Trigonal Ti3Nb3Pt2 from first principles

Ti3Nb3Pt2 was modelled from Nb3Pt (Pm-3n) by making a 1 + 1 superlattice of Nb and Ta (111) planes, then replacing Ta by Ti.

How was it computed?
The geometry is from r2SCAN (VASP, 450 eV cutoff) under symmetry constraints. Values from PBEsol (VASP) and the machine-learned potential MACE-MPA-0 follow a separate relaxation.

Computing times, on virtual CPUs of a shared Intel Xeon server
Method | k-points | One run
r2SCAN (VASP) | 7×7×7 | not given
PBEsol (VASP) | 7×7×7 | not given
MACE-MPA-0 | n/a | under 1 s on 1 CPU
PBEsol+DMFT (w2dynamics) | 8×8×8 | 14 min on 8 CPUs
One run is the wall time to compute the 8-atom cell from scratch, at fixed geometry with those k-points, plus any analysis of its bands, orbitals and charges, which differs between methods. DMFT's k-points and times are for primitive cells, which can have fewer atoms, and one run covers its bands and all the iterations of its loop.

Optical values are for the mean permittivity over polarisations, from direct transitions, broadened by 0.1 eV or more, and lack excitons, local fields and phonons. They have a k-mesh of their own (10×10×10), which can leave them a few per cent off. Free electrons have Gaussian fillings of 0.2 eV here, and an assumed damping of 0.1 eV. In tests on known metals, the reflectance of orange or red light was typically 5 points off, but up to 30 in coloured ones such as copper and gold. In tests on known crystals, the index and extinction at 193 nm were typically 0.1 off, and at times 0.6.

Where are the atoms?
The crystal is trigonal (R32). Its primitive cell in POSCAR format:
Ti3Nb3Pt2
1.0
3.5986 2.0777 2.9459
3.5986 -2.0777 -2.9459
0 4.1553 -2.9459
Ti Nb Pt
3 3 2
Direct
0.4965 0.75 0.9965
0.0035 0.5035 0.75
0.25 0.9965 0.5035
0.4971 0.25 0.9971
0.0029 0.5029 0.25
0.75 0.9971 0.5029
0.0009 0.9991 0.9991
0.4991 0.5009 0.5009

What does the calculation predict?
Property | r2SCAN | PBEsol | MACE-MPA-0
Formation energy (eV/atom) | −0.636 | −0.601 | −0.542
Volume per atom (Å³) | 16.52 | 16.11 | 16.69
Reflectance at 589 nm (%) | 69.6 | 70.9 | n/a
Refractive index at 589 nm | 3.36 | 3.12 | n/a
Extinction coefficient at 193 nm | 2.57 | 2.62 | n/a
Bulk modulus (GPa) | n/a | n/a | 205

It has no band gap in r2SCAN, and the states at the Fermi level are mainly Nb d and Ti d. Dynamical mean-field theory (PBEsol+DMFT in w2dynamics; U = 3 eV and J = 0.48 eV on Nb d; U = 3.7 eV and J = 0.57 eV on Ti d) describes the paramagnet at 600 K. Such results depend on U and J. The paramagnet is a Fermi liquid. It has a mass enhancement of 1.1 and no large unscreened d moment.

What is known of its stability?
At 0 K, MACE-MPA-0 finds no imaginary vibration in a supercell of 64 atoms.